Relaxed structures: RbAgGaF6

Films of RbAgGaF6 with (100) faces were cut to different thicknesses. Each has the bulk's composition, and bare surfaces. Indices refer to the conventional cell of the ordered crystal (C2). On the hexagonal axes of the simpler crystal in which Ga and Rb aren't told apart, (100) is of the type {11-20}. The in-plane lattice was held at the bulk's, and all atoms relaxed.

The (100) surface of RbAgGaF6 (C2), 5.7 Å film, relaxed in PBEsol:
18
Lattice="5.9077 0 0 0 9.4071 0 0 0 18.2857" pbc="T T F"
F 4.905 2.779 6.626
F 3.888 6.535 7.249
Ag 3.593 1.547 7.405
F 4.646 9.051 7.643
F 2.21 0.089 7.992
Rb 5.901 4.827 8.067
Ga 3.235 7.897 8.197
F 2.321 3.148 8.33
F 1.651 7.068 8.643
F 4.523 2.365 9.642
F 3.852 7.851 9.956
Ga 2.939 3.194 10.089
Rb 0.272 0.123 10.219
F 3.964 4.793 10.294
F 1.528 4.347 10.642
Ag 2.58 6.25 10.881
F 2.285 1.832 11.037
F 1.268 7.482 11.66

The (100) surface of RbAgGaF6 (C2), 8.6 Å film, relaxed in PBEsol:
27
Lattice="5.9077 0 0 0 9.4071 0 0 0 21.1516" pbc="T T F"
F 4.416 2.889 6.805
F 3.86 6.618 6.769
F 3.985 9.271 6.773
Ag 3.246 1.595 7.672
Ga 3.167 7.894 7.808
Rb 5.895 4.87 7.855
F 2.088 0.035 8.35
F 1.754 6.927 8.451
F 2.297 3.097 8.76
F 4.257 7.833 9.289
F 4.309 1.847 9.898
F 4.344 4.493 10.11
Ga 3.131 3.101 10.576
Ag 3.131 6.3 10.576
Rb 0.177 9.391 10.576
F 1.918 4.493 11.042
F 1.952 1.847 11.254
F 2.005 7.833 11.863
F 3.965 3.097 12.391
F 4.507 6.927 12.701
F 4.173 0.035 12.802
Rb 0.367 4.87 13.296
Ga 3.095 7.894 13.343
Ag 3.016 1.595 13.48
F 1.845 2.889 14.347
F 2.402 6.618 14.383
F 2.277 9.271 14.379

The (100) surface of RbAgGaF6 (C2), 11.5 Å film, relaxed in PBEsol:
36
Lattice="5.9077 0 0 0 9.4071 0 0 0 24.0175" pbc="T T F"
F 2.433 6.814 6.559
F 3.933 9.194 6.849
F 4.528 2.833 7.02
Ag 3.251 1.537 7.72
Ga 2.94 7.876 7.873
Rb 0.22 4.946 8.048
F 1.979 0.05 8.375
F 2.172 2.995 8.719
F 4.44 7.485 8.826
F 1.837 7.04 9.158
F 4.088 4.605 9.888
F 4.136 1.856 10.053
Ga 2.943 3.197 10.519
Rb 0.126 9.207 10.697
F 1.644 4.511 10.819
Ag 3.24 6.357 10.813
F 1.808 1.922 11.403
F 2.592 8.162 11.763
F 3.758 3.459 12.254
F 4.543 6.625 12.614
Ag 3.11 1.654 13.204
F 4.707 9.215 13.199
Rb 0.317 4.503 13.32
Ga 3.408 7.9 13.499
F 2.214 6.56 13.964
F 2.262 9.308 14.129
F 4.513 2.337 14.86
F 1.91 2.781 15.191
F 4.179 7.699 15.298
F 4.371 4.754 15.643
Rb 0.223 0.242 15.97
Ga 3.41 3.172 16.145
Ag 3.1 6.241 16.298
F 1.822 7.536 16.997
F 2.417 4.491 17.169
F 3.917 2.11 17.459
